Relaxed structures: LaPt2PdSi2

In LaPt2PdSi2, one Pt atom in 8 was replaced by Al, Ir or Au. All runs used one cell of 24 atoms, in which the atoms and the lattice relaxed.

LaPt2PdSi2 (C2/m), relaxed in r2SCAN:
{"group": "C2/m", "cell": {"a": 7.296, "b": 4.213, "c": 7.063, "beta": 90.02}, "sites": [["La", "2a", 0, 0, 0], ["Pd", "2c", 0, 0, 0.5], ["Pt", "4i", 0.1667, 0.5, 0.6983], ["Si", "4i", 0.1667, 0.5, 0.3276]]}

LaPt2PdSi2 (C2/m), relaxed in PBEsol:
{"group": "C2/m", "cell": {"a": 7.281, "b": 4.202, "c": 6.935, "beta": 90.02}, "sites": [["La", "2a", 0, 0, 0], ["Pd", "2c", 0, 0, 0.5], ["Pt", "4i", 0.1667, 0.5, 0.3005], ["Si", "4i", 0.1666, 0.5, 0.6743]]}

LaPt2PdSi2 (started in C2/m), relaxed in HISS:
{"group": "P-3m1", "cell": {"a": 4.192, "c": 7.04}, "sites": [["La", "1a", 0, 0, 0], ["Pd", "1b", 0, 0, 0.5], ["Pt", "2d", "1/3", "2/3", 0.304], ["Si", "2d", "1/3", "2/3", 0.6728]]}

LaPt2PdSi2 (C2/m), relaxed in HSE06:
{"group": "C2/m", "cell": {"a": 7.283, "b": 4.206, "c": 7.035, "beta": 90.02}, "sites": [["La", "2a", 0, 0, 0], ["Pd", "2c", 0, 0, 0.5], ["Pt", "4i", 0.1666, 0.5, 0.6974], ["Si", "4i", 0.1667, 0.5, 0.3269]]}

Al substituting for Pt in LaPt2PdSi2 (C2/m), 1 in 8, relaxed in r2SCAN:
24
Lattice="-4.2199 -0.0042 -7.0583 4.2199 -0.0042 -7.0583 -4.2199 -7.3216 -0.0045" pbc="T T T"
La -4.22 -7.324 -14.113
La -2.109 -3.68 -14.092
Pd -4.22 -7.196 -10.664
Pd -2.221 -3.729 -10.651
Si 0 -4.875 -9.335
Si -2.112 -1.23 -9.345
Si 2.112 -1.23 -9.345
Pt -6.35 -6.118 -9.242
Pt -2.09 -6.118 -9.242
Pt -4.22 -2.421 -9.231
Pt 0 -2.441 -9.236
Si -4.22 -4.873 -9.117
La -4.22 -7.319 -7.102
La -2.11 -3.676 -7.034
Pt -4.22 -4.861 -4.863
Si 0 -2.376 -4.857
Pt -2.136 -1.239 -4.873
Pt 2.136 -1.239 -4.873
Si -6.276 -6.141 -4.828
Si -2.164 -6.141 -4.828
Al 0 -4.882 -4.828
Si -4.22 -2.447 -4.717
Pd -1.999 -3.725 -3.593
Pd 0 -0.008 -3.565

Al substituting for Pt in LaPt2PdSi2 (C2/m), 1 in 8, relaxed in PBEsol:
24
Lattice="-4.2076 -0.0072 -6.9261 4.2076 -0.0072 -6.9261 -4.2076 -7.3054 -0.0076" pbc="T T T"
La -2.107 -3.673 -13.833
Pd -4.208 -7.207 -10.462
Pd -2.195 -3.717 -10.447
Si -2.107 -1.23 -9.157
Si 2.107 -1.23 -9.157
Pt -6.326 -6.106 -9.066
Pt -2.09 -6.106 -9.066
Si 0 -4.87 -9.142
Pt -4.208 -2.425 -9.058
Pt 0 -2.44 -9.045
Si -4.208 -4.866 -8.927
La 0 -0.007 -6.962
La 0 -7.306 -6.928
La -2.101 -3.666 -6.907
Si -6.258 -6.13 -4.751
Si -2.158 -6.13 -4.751
Pt -4.208 -4.854 -4.791
Al 0 -4.875 -4.778
Si 0 -2.376 -4.763
Pt -2.128 -1.237 -4.796
Pt 2.128 -1.237 -4.796
Si -4.208 -2.444 -4.645
Pd -2.013 -3.709 -3.521
Pd 0 -0.007 -3.495

Al substituting for Pt in LaPt2PdSi2 (C2/m), 1 in 8, relaxed in HISS:
24
Lattice="-4.2006 -0.006 -7.0318 4.2006 -0.006 -7.0318 -4.2006 -7.2927 -0.0064" pbc="T T T"
La -2.1 -3.674 -14.029
Si 0 -2.442 -11.702
Pd -4.201 -7.231 -10.619
Pd -2.155 -3.687 -10.604
Pt -6.317 -6.092 -9.264
Pt -2.085 -6.092 -9.264
Si 0 -4.851 -9.34
Pt -4.201 -2.42 -9.261
Si -2.101 -1.23 -9.321
Si 2.101 -1.23 -9.321
Pt 0 -2.436 -9.157
Si -4.201 -4.847 -8.982
La -4.201 -7.29 -7.091
La 0 -7.284 -7.033
La -2.1 -3.668 -6.997
Si 0 -2.36 -4.857
Pt -2.12 -1.232 -4.855
Pt 2.12 -1.232 -4.855
Si -6.245 -6.126 -4.832
Si -2.157 -6.126 -4.832
Pt -4.201 -4.853 -4.844
Al 0 -4.864 -4.72
Pd -2.045 -3.681 -3.572
Pd 0 -0.01 -3.558

Al substituting for Pt in LaPt2PdSi2 (C2/m), 1 in 8, relaxed in HSE06:
24
Lattice="-4.212 -0.0062 -7.0319 4.212 -0.0062 -7.0319 -4.212 -7.313 -0.0066" pbc="T T T"
La -2.108 -3.682 -14.031
Si 0 -2.45 -11.704
Pd -4.212 -7.239 -10.62
Pd -2.172 -3.704 -10.606
Si 0 -4.868 -9.333
Si -2.108 -1.233 -9.316
Si 2.108 -1.233 -9.316
Pt -6.334 -6.11 -9.247
Pt -2.09 -6.11 -9.247
Pt -4.212 -2.427 -9.242
Pt 0 -2.443 -9.158
Si -4.212 -4.862 -8.991
La -4.212 -7.312 -7.088
La 0 -7.307 -7.033
La -2.104 -3.676 -6.999
Pt -4.212 -4.864 -4.855
Si 0 -2.368 -4.863
Pt -2.128 -1.237 -4.861
Pt 2.128 -1.237 -4.861
Si -6.263 -6.142 -4.833
Si -2.161 -6.142 -4.833
Al 0 -4.877 -4.743
Pd -2.04 -3.698 -3.574
Pd 0 -0.01 -3.559

Ir substituting for Pt in LaPt2PdSi2 (C2/m), 1 in 8, relaxed in r2SCAN:
24
Lattice="-4.2033 0.0006 -7.0737 4.2033 0.0006 -7.0737 -4.2033 -7.2784 0.0006" pbc="T T T"
La -4.203 -7.26 -14.121
La -2.111 -3.649 -14.13
Si -2.135 -6.045 -11.835
Pd -2.083 -3.631 -10.604
Pd 0 -0.019 -10.605
Si -4.203 -4.849 -9.468
Si 0 -4.85 -9.406
Si -2.102 -1.216 -9.399
Si 2.102 -1.216 -9.399
Pt -6.307 -6.067 -9.199
Pt -2.099 -6.067 -9.199
Pt -4.203 -2.422 -9.205
Pt 0 -2.425 -9.184
La -4.203 -7.271 -7.076
La -2.092 -3.65 -7.056
Pt -4.203 -4.862 -4.953
Ir 0 -4.852 -4.922
Pt -2.091 -1.207 -4.947
Pt 2.091 -1.207 -4.947
Si -2.068 -6.045 -4.761
Si 0 -2.465 -4.767
Si -4.203 -2.425 -4.734
Pd -4.203 -7.274 -3.534
Pd -2.121 -3.631 -3.53

Ir substituting for Pt in LaPt2PdSi2 (C2/m), 1 in 8, relaxed in PBEsol:
24
Lattice="-4.1947 0.0007 -6.946 4.1947 0.0007 -6.946 -4.1947 -7.2631 0.0007" pbc="T T T"
La -4.195 -7.243 -13.867
La -2.109 -3.642 -13.874
Si -2.128 -6.033 -11.63
Pd -2.081 -3.624 -10.414
Pd 0 -0.016 -10.415
Si -4.195 -4.838 -9.283
Si 0 -4.839 -9.223
Si -2.098 -1.213 -9.215
Si 2.098 -1.213 -9.215
Pt -6.294 -6.054 -9.025
Pt -2.095 -6.054 -9.025
Pt -4.195 -2.417 -9.029
Pt 0 -2.42 -9.013
La -4.195 -7.256 -6.946
La -2.086 -3.643 -6.928
Pt -4.195 -4.852 -4.871
Pt -2.087 -1.205 -4.866
Pt 2.087 -1.205 -4.866
Ir 0 -4.842 -4.85
Si -2.067 -6.034 -4.684
Si 0 -2.456 -4.689
Si -4.195 -2.419 -4.663
Pd -4.195 -7.26 -3.471
Pd -2.114 -3.624 -3.468

Ir substituting for Pt in LaPt2PdSi2 (C2/m), 1 in 8, relaxed in HISS:
24
Lattice="-4.1833 0.0001 -7.0441 4.1833 0.0001 -7.0441 -4.1833 -7.2444 0.0001" pbc="T T T"
La -4.183 -7.226 -14.058
La -2.102 -3.634 -14.067
Si -2.128 -6.016 -11.789
Pd -2.075 -3.616 -10.56
Pd 0 -0.016 -10.561
Si -4.183 -4.826 -9.427
Si 0 -4.825 -9.364
Si -2.091 -1.212 -9.354
Si 2.091 -1.212 -9.354
Pt -6.279 -6.041 -9.178
Pt -2.087 -6.041 -9.178
Pt -4.183 -2.409 -9.186
Pt 0 -2.414 -9.164
La -4.183 -7.237 -7.049
La -2.082 -3.634 -7.023
Pt -4.183 -4.84 -4.916
Ir 0 -4.83 -4.89
Pt -2.081 -1.202 -4.91
Pt 2.081 -1.202 -4.91
Si 0 -2.457 -4.752
Si -2.055 -6.016 -4.745
Si -4.183 -2.414 -4.716
Pd -4.183 -7.24 -3.521
Pd -2.108 -3.616 -3.516

Ir substituting for Pt in LaPt2PdSi2 (C2/m), 1 in 8, relaxed in HSE06:
24
Lattice="-4.1961 0.0003 -7.0431 4.1961 0.0003 -7.0431 -4.1961 -7.2665 0.0003" pbc="T T T"
La -4.196 -7.247 -14.057
La -2.109 -3.645 -14.066
Si -2.134 -6.034 -11.789
Pd -2.081 -3.627 -10.559
Pd 0 -0.016 -10.559
Si -4.196 -4.841 -9.423
Si 0 -4.841 -9.361
Si -2.098 -1.215 -9.35
Si 2.098 -1.215 -9.35
Pt -6.298 -6.059 -9.167
Pt -2.094 -6.059 -9.167
Pt -4.196 -2.416 -9.175
Pt 0 -2.421 -9.155
La -4.196 -7.259 -7.046
La -2.087 -3.645 -7.023
Pt -4.196 -4.855 -4.925
Ir 0 -4.844 -4.897
Pt -2.087 -1.205 -4.918
Pt 2.087 -1.205 -4.918
Si 0 -2.463 -4.754
Si -2.063 -6.035 -4.746
Si -4.196 -2.421 -4.719
Pd -4.196 -7.262 -3.521
Pd -2.115 -3.627 -3.516

Au substituting for Pt in LaPt2PdSi2 (C2/m), 1 in 8, relaxed in r2SCAN:
24
Lattice="-4.2217 0.0009 -7.099 4.2217 0.0009 -7.099 -4.2217 -7.3112 0.0009" pbc="T T T"
Pd -2.12 -3.646 -10.662
Pd 0 -0.006 -10.654
Si 0 -4.866 -9.435
Si -2.101 -1.22 -9.438
Si 2.101 -1.22 -9.438
Pt -6.331 -6.088 -9.294
Pt -2.112 -6.088 -9.294
Pt -4.222 -2.436 -9.293
Pt 0 -2.44 -9.206
Si -4.222 -4.874 -9.104
La -6.311 -3.64 -7.101
La -2.132 -3.64 -7.101
La 0 -0.001 -7.094
Au 0 -4.887 -5.077
Pt -2.129 -1.22 -4.955
Pt 2.129 -1.22 -4.955
Pt -4.222 -4.859 -4.923
Si -6.285 -6.12 -4.759
Si -2.158 -6.12 -4.759
Si -4.222 -2.433 -4.757
Si 0 -2.382 -4.775
Pd -2.102 -3.647 -3.563
Pd 0 -0.008 -3.581
La 0 -0.029 -0.049

Au substituting for Pt in LaPt2PdSi2 (C2/m), 1 in 8, relaxed in PBEsol:
24
Lattice="-4.2157 -0.0008 -6.9419 4.2157 -0.0008 -6.9419 -4.2157 -7.3041 -0.0008" pbc="T T T"
Pd -4.216 -7.298 -10.408
Pd -2.119 -3.655 -10.417
Si 0 -4.867 -9.197
Si -2.103 -1.218 -9.205
Si 2.103 -1.218 -9.205
Pt -6.326 -6.085 -9.056
Pt -2.106 -6.085 -9.056
Pt -4.216 -2.436 -9.061
Si -4.216 -4.872 -9.041
Pt 0 -2.439 -9.004
La -6.305 -3.637 -6.952
La -2.126 -3.637 -6.952
La 0 -0.005 -6.949
Au 0 -4.877 -4.937
Pt -4.216 -4.855 -4.834
Pt -2.125 -1.223 -4.843
Pt 2.125 -1.223 -4.843
Si -6.275 -6.115 -4.683
Si -2.157 -6.115 -4.683
Si -4.216 -2.435 -4.656
Si 0 -2.38 -4.696
Pd -2.096 -3.655 -3.476
Pd 0 -0.004 -3.487
La 0 -0.027 -0.03

Au substituting for Pt in LaPt2PdSi2 (C2/m), 1 in 8, relaxed in HISS:
24
Lattice="-4.2031 0 -7.0735 4.2031 0 -7.0735 -4.2031 -7.283 0.0001" pbc="T T T"
Pd -2.092 -3.63 -10.617
Pd 0 -0.018 -10.6
Si 0 -4.846 -9.411
Si -2.095 -1.218 -9.411
Si 2.095 -1.218 -9.411
Pt -6.309 -6.069 -9.284
Pt -2.097 -6.069 -9.284
Pt -4.203 -2.422 -9.303
Pt 0 -2.431 -9.164
Si -4.203 -4.851 -9.063
La -4.203 -7.273 -7.08
La -6.278 -3.636 -7.076
La -2.128 -3.636 -7.076
Au 0 -4.869 -4.991
Pt -4.203 -4.84 -4.89
Pt -2.125 -1.215 -4.91
Pt 2.125 -1.215 -4.91
Si -6.25 -6.102 -4.751
Si -2.156 -6.102 -4.751
Si 0 -2.361 -4.809
Si -4.203 -2.426 -4.73
Pd 0 -0.005 -3.577
Pd -2.111 -3.63 -3.543
La 0 -0.027 -0.049

Au substituting for Pt in LaPt2PdSi2 (C2/m), 1 in 8, relaxed in HSE06:
24
Lattice="-4.2147 0 -7.0723 4.2147 0 -7.0723 -4.2147 -7.3024 0.0001" pbc="T T T"
Pd -2.097 -3.639 -10.617
Pd 0 -0.02 -10.599
Si 0 -4.86 -9.407
Si -2.099 -1.221 -9.408
Si 2.099 -1.221 -9.408
Pt -6.324 -6.084 -9.273
Pt -2.105 -6.084 -9.273
Pt -4.215 -2.43 -9.292
Pt 0 -2.439 -9.151
Si -4.215 -4.864 -9.045
La -4.215 -7.296 -7.077
La -6.297 -3.643 -7.073
La -2.132 -3.643 -7.073
Au 0 -4.884 -5.006
Pt -4.215 -4.854 -4.902
Pt -2.131 -1.217 -4.922
Pt 2.131 -1.217 -4.922
Si -6.27 -6.116 -4.751
Si -2.159 -6.116 -4.751
Si 0 -2.371 -4.808
Si -4.215 -2.432 -4.731
Pd 0 -0.005 -3.576
Pd -2.117 -3.639 -3.545
La 0 -0.029 -0.052
